Relaxed structures: NiSn

Films of NiSn were cut with (001), (010), (100) or (110) faces. Each has the bulk's composition, and bare surfaces. The in-plane lattice was held at the bulk's, and all atoms relaxed.

NiSn (Pnma), relaxed in r2SCAN+rVV10 (our DFT code):
{"group": "Pnma", "cell": {"a": 5.733, "b": 3.79, "c": 6.056}, "sites": [["Ni", "4c", 0.0097, 0.25, 0.8072], ["Sn", "4c", 0.1973, 0.25, 0.4027]]}

The (001) surface of NiSn (Pnma), 8.7 Å film, relaxed in PBEsol (our DFT code):
12
Lattice="5.8981 0 0 0 3.7947 0 0 0 20.4502" pbc="T T F"
Sn 1.058 0.949 6.725
Ni 2.633 2.846 7.228
Sn 4.098 0.949 8.047
Ni 5.858 2.846 8.018
Sn 1.928 2.846 9.632
Ni 0.208 0.949 9.718
Ni 3.157 0.949 10.733
Sn 4.877 2.846 10.818
Sn 1.149 0.949 12.404
Ni 2.909 2.846 12.432
Ni 5.582 2.846 13.222
Sn 4.007 0.949 13.726

The (001) surface of NiSn (Pnma), 8.7 Å film, relaxed in r2SCAN+rVV10 (our DFT code):
12
Lattice="5.7156 0 0 0 3.795 0 0 0 20.4502" pbc="T T F"
Sn 1.032 0.949 6.42
Ni 2.587 2.846 7.138
Ni 0.007 2.846 7.795
Sn 4.003 0.949 7.971
Sn 1.825 2.846 9.525
Ni 0.126 0.949 9.744
Ni 2.984 0.949 10.706
Sn 4.683 2.846 10.925
Sn 1.145 0.949 12.48
Ni 2.864 2.846 12.655
Ni 5.445 2.846 13.313
Sn 3.89 0.949 14.03

The (001) surface of NiSn (Pnma), 8.7 Å film, relaxed in LDA (CP2K):
12
Lattice="5.7583 0 0 0 3.7263 0 0 0 20.4502" pbc="T T F"
Sn 1.01 0.932 6.476
Ni 2.525 2.795 7.235
Sn 4.034 0.932 7.904
Ni 0.038 2.795 7.927
Ni 0.151 0.932 9.626
Sn 1.893 2.795 9.614
Ni 3.03 0.932 10.824
Sn 4.772 2.795 10.836
Sn 1.154 0.932 12.547
Ni 2.917 2.795 12.523
Ni 5.404 2.795 13.215
Sn 3.889 0.932 13.974

The (010) surface of NiSn (Pnma), 9.5 Å film, relaxed in PBEsol (our DFT code):
20
Lattice="5.7857 0 0 0 5.8981 0 0 0 20.5894" pbc="T T F"
Sn 5.235 1.922 6.42
Sn 3.443 4.871 6.42
Ni 1.92 2.841 6.66
Ni 0.973 5.79 6.66
Ni 4.742 0.08 8.36
Sn 2.3 1.085 8.408
Ni 3.937 3.029 8.36
Sn 0.593 4.035 8.408
Sn 5.152 1.802 10.295
Ni 1.871 2.832 10.295
Sn 3.527 4.751 10.295
Ni 1.022 5.781 10.295
Ni 4.742 0.08 12.23
Sn 2.3 1.085 12.181
Ni 3.937 3.029 12.23
Sn 0.593 4.035 12.181
Ni 1.92 2.841 13.929
Ni 0.973 5.79 13.929
Sn 5.235 1.922 14.17
Sn 3.443 4.871 14.17

The (010) surface of NiSn (Pnma), 9.5 Å film, relaxed in r2SCAN+rVV10 (our DFT code):
20
Lattice="6.0725 0 0 0 5.7156 0 0 0 20.5894" pbc="T T F"
Sn 5.55 1.787 6.436
Sn 3.558 4.645 6.436
Ni 1.855 2.782 6.65
Ni 1.181 5.64 6.65
Ni 4.876 0.057 8.344
Ni 4.232 2.915 8.344
Sn 2.472 1.124 8.413
Sn 0.564 3.982 8.413
Sn 5.464 1.693 10.295
Ni 1.84 2.788 10.295
Sn 3.645 4.55 10.295
Ni 1.196 5.646 10.295
Ni 4.876 0.057 12.245
Sn 2.472 1.124 12.176
Ni 4.232 2.915 12.245
Sn 0.564 3.982 12.176
Ni 1.855 2.782 13.939
Ni 1.181 5.64 13.939
Sn 5.55 1.787 14.154
Sn 3.558 4.645 14.154

The (010) surface of NiSn (Pnma), 9.5 Å film, relaxed in LDA (CP2K):
20
Lattice="5.8844 0 0 0 5.7583 0 0 0 20.5894" pbc="T T F"
Sn 5.37 1.85 6.485
Sn 3.457 4.729 6.485
Ni 1.898 2.797 6.77
Ni 1.044 5.676 6.77
Ni 4.798 0.062 8.374
Ni 4.029 2.941 8.374
Sn 2.395 1.082 8.459
Sn 0.547 3.961 8.459
Sn 5.273 1.727 10.295
Ni 1.857 2.793 10.295
Sn 3.554 4.606 10.295
Ni 1.085 5.673 10.295
Sn 2.395 1.082 12.13
Sn 0.547 3.961 12.13
Ni 4.798 0.062 12.216
Ni 4.029 2.941 12.216
Ni 1.898 2.797 13.82
Ni 1.044 5.676 13.82
Sn 5.37 1.85 14.104
Sn 3.457 4.729 14.104

The (100) surface of NiSn (Pnma), 8.8 Å film, relaxed in PBEsol (our DFT code):
12
Lattice="3.7947 0 0 0 5.7857 0 0 0 21.1374" pbc="T T F"
Sn 0.949 1.619 6.394
Ni 0.949 3.759 7.948
Ni 2.846 2.233 7.995
Sn 2.846 5.373 8.316
Sn 0.949 1.982 9.739
Ni 0.949 5.028 10.228
Ni 2.846 0.758 10.91
Sn 2.846 3.804 11.399
Sn 0.949 0.412 12.821
Ni 0.949 3.552 13.143
Ni 2.846 2.026 13.189
Sn 2.846 4.167 14.744

The (100) surface of NiSn (Pnma), 8.8 Å film, relaxed in r2SCAN+rVV10 (our DFT code):
12
Lattice="3.795 0 0 0 6.0725 0 0 0 21.1374" pbc="T T F"
Sn 0.949 2.056 6.45
Ni 2.846 2.263 8.139
Ni 0.949 3.919 8.237
Sn 2.846 5.658 8.271
Sn 0.949 1.967 9.847
Ni 0.949 5.385 10.241
Ni 2.846 0.687 10.896
Sn 2.846 4.105 11.29
Sn 0.949 0.414 12.866
Ni 2.846 2.153 12.901
Ni 0.949 3.81 12.999
Sn 2.846 4.017 14.687

The (100) surface of NiSn (Pnma), 8.8 Å film, relaxed in LDA (CP2K):
12
Lattice="3.7263 0 0 0 5.8844 0 0 0 21.1374" pbc="T T F"
Sn 0.932 1.938 6.422
Ni 2.795 2.303 8.102
Ni 0.932 3.825 8.165
Sn 2.795 5.518 8.239
Sn 0.932 1.947 9.829
Ni 0.932 5.207 10.211
Ni 2.795 0.677 10.927
Sn 2.795 3.937 11.309
Sn 0.932 0.366 12.898
Ni 2.795 2.059 12.972
Ni 0.932 3.582 13.035
Sn 2.795 3.946 14.715

The (110) surface of NiSn (Pnma), 9.6 Å film, relaxed in PBEsol (our DFT code):
24
Lattice="7.0133 0 0 0 5.7857 0 0 0 22.1898" pbc="T T F"
Sn 4.559 2.521 6.594
Ni 2.25 1.826 7.369
Ni 5.285 4.865 7.382
Sn 2.766 5.07 7.629
Sn 6.991 0.853 7.836
Ni 0.729 3.777 8.505
Ni 4.468 1.021 8.816
Sn 5.33 3.509 9.408
Sn 2.439 2.317 9.755
Ni 6.944 1.822 10.285
Ni 3.337 4.853 10.273
Sn 0.812 5.17 10.727
Sn 5.002 0.615 11.463
Ni 2.477 0.933 11.917
Ni 5.884 3.964 11.904
Sn 3.375 3.469 12.435
Sn 0.484 2.277 12.782
Ni 1.346 4.765 13.373
Ni 5.085 2.008 13.685
Sn 5.836 4.932 14.354
Sn 3.048 0.715 14.56
Ni 0.529 0.921 14.808
Ni 3.564 3.96 14.821
Sn 1.255 3.265 15.596

The (110) surface of NiSn (Pnma), 9.6 Å film, relaxed in r2SCAN+rVV10 (our DFT code):
24
Lattice="6.8601 0 0 0 6.0725 0 0 0 22.1898" pbc="T T F"
Sn 4.545 2.739 6.621
Ni 2.341 1.714 7.334
Ni 5.324 4.992 7.498
Sn 2.881 5.347 7.726
Sn 0.074 0.772 7.828
Ni 0.802 4.231 8.625
Ni 4.472 1.141 8.767
Sn 5.329 3.58 9.491
Sn 2.399 2.512 9.658
Ni 6.858 1.773 10.249
Ni 3.315 4.932 10.346
Sn 0.851 5.475 10.852
Sn 4.836 0.598 11.338
Ni 2.372 1.14 11.844
Ni 5.689 4.299 11.941
Sn 3.287 3.56 12.532
Sn 0.358 2.492 12.699
Ni 1.215 4.932 13.423
Ni 4.885 1.841 13.564
Sn 5.613 5.301 14.362
Sn 2.806 0.726 14.464
Ni 0.363 1.081 14.692
Ni 3.346 4.359 14.856
Sn 1.142 3.333 15.569

The (110) surface of NiSn (Pnma), 9.6 Å film, relaxed in LDA (CP2K):
24
Lattice="6.8587 0 0 0 5.8844 0 0 0 22.1898" pbc="T T F"
Sn 4.506 2.859 6.738
Ni 2.339 1.835 7.437
Sn 6.848 1.103 7.602
Ni 5.275 5.049 7.754
Sn 2.692 5.216 7.753
Ni 0.735 3.648 8.48
Ni 4.465 1.103 8.885
Sn 5.282 3.511 9.606
Sn 2.415 2.321 9.798
Ni 6.788 1.666 10.16
Ni 3.367 4.992 10.303
Sn 0.809 5.212 10.614
Sn 4.877 0.672 11.576
Ni 2.319 0.893 11.886
Ni 5.757 4.218 12.03
Sn 3.271 3.563 12.392
Sn 0.404 2.374 12.584
Ni 1.22 4.781 13.305
Ni 4.951 2.236 13.709
Sn 2.993 0.668 14.436
Ni 0.411 0.836 14.436
Sn 5.697 4.782 14.587
Ni 3.346 4.049 14.753
Sn 1.18 3.026 15.452
